Crystal record: SnScSbS4 (I-4m2)

SnScSbS4 was derived from SnBiSbTe4 (I-4m2; itself made from GeSb2Te4 by substitution) by replacing Te by S, then replacing Bi by Sc.

We optimised the atoms and lattice with plane-wave PBE in VASP, keeping the symmetry. For comparison we relaxed it with the machine-learned potential PET-OMAD-S.

Computing times, on virtual CPUs of a shared server
Method | k-points | One run
PBE (VASP) | 6×6×6 | 5.7 min on 1 CPU
PET-OMAD-S | n/a | under 1 s on 1 CPU
One run is the wall time to compute the 7-atom cell from scratch, at fixed geometry with those k-points, plus any analysis of its bands, orbitals and charges, which differs between methods.

A machine-learned potential finds that this structure, once disturbed, distorts and gains at least 18 meV per atom. The formation energy's elemental references include the S8 molecule.

Property | PBE | PET-OMAD-S
Formation energy (eV/atom) | −0.766 | −0.836
Volume per atom (Å³) | 23.87 | 22.86

It has no band gap in PBE.

At 0 K, PET-OMAD-S finds it unstable, with imaginary vibration at the zone centre (down to 63i cm⁻¹).

Tetragonal, I-4m2 (No. 119), with a = 5.502 Å, c = 11.039 Å
Sn 2a (0, 0, 0)
Sb 2b (0, 0, 1/2)
S 4f (1/2, 0, 0.0168), 4e (0, 0, 0.2554)
Sc 2d (1/2, 0, 1/4)

Sc has 6 S at 2.57 to 2.75 Å; Sn has 6 S at 2.76 to 2.82 Å; Sb has 6 S at 2.70 to 2.76 Å.